Relaxed structures: BaCdSnH2

One point defect at a time was put into BaCdSnH2: Sn-on-Cd antisite; Sn vacancy. The perfect cell has 40 atoms. Its lattice was held, and the atoms relaxed.

A neutral Sn-on-Cd antisite in BaCdSnH2 (P3m1), 40-atom cell, relaxed in PBEsol:
{"group": "P3m1", "cell": {"a": 9.692, "c": 9.721}, "sites": [["Ba", "1c", "2/3", "1/3", 0.0005], ["Ba", "1c", "2/3", "1/3", 0.5094], ["Ba", "3d", 0.1675, 0.335, 0.5066], ["Ba", "3d", 0.1682, 0.3364, 0.0003], ["Cd", "1a", 0, 0, 0.7323], ["Cd", "3d", 0.0058, 0.5029, 0.229], ["Cd", "3d", 0.5001, 0.0002, 0.7326], ["H", "1a", 0, 0, 0.0631], ["H", "1a", 0, 0, 0.5354], ["H", "1b", "1/3", "2/3", 0.4611], ["H", "1b", "1/3", "2/3", 0.9571], ["H", "3d", 0.0027, 0.5013, 0.0332], ["H", "3d", 0.3323, 0.1662, 0.9608], ["H", "3d", 0.3328, 0.1664, 0.4546], ["H", "3d", 0.5001, 0.0001, 0.5357], ["Sn", "1a", 0, 0, 0.257], ["Sn", "1b", "1/3", "2/3", 0.2703], ["Sn", "1b", "1/3", "2/3", 0.7655], ["Sn", "3d", 0.3326, 0.1663, 0.768], ["Sn", "3d", 0.3454, 0.1727, 0.2619]]}

A neutral Sn vacancy in BaCdSnH2 (P3m1), 40-atom cell, relaxed in PBEsol:
{"group": "P3m1", "cell": {"a": 9.692, "c": 9.721}, "sites": [["Ba", "1b", "1/3", "2/3", 0.5058], ["Ba", "1b", "1/3", "2/3", 0.9951], ["Ba", "3d", 0.3195, 0.1597, 0.5068], ["Ba", "3d", 0.3283, 0.1641, 0.9973], ["Cd", "1c", "2/3", "1/3", 0.2251], ["Cd", "1c", "2/3", "1/3", 0.7226], ["Cd", "3d", 0.1674, 0.3349, 0.7317], ["Cd", "3d", 0.1706, 0.3412, 0.2321], ["H", "1a", 0, 0, 0.5257], ["H", "1a", 0, 0, 0.9644], ["H", "1c", "2/3", "1/3", 0.0315], ["H", "1c", "2/3", "1/3", 0.5302], ["H", "3d", 0.0002, 0.5001, 0.9561], ["H", "3d", 0.1614, 0.3229, 0.0368], ["H", "3d", 0.1679, 0.3357, 0.5344], ["H", "3d", 0.5001, 0.0003, 0.4591], ["Sn", "1a", 0, 0, 0.7598], ["Sn", "3d", 0.5005, 0.001, 0.7661], ["Sn", "3d", 0.5024, 0.0049, 0.2699]]}
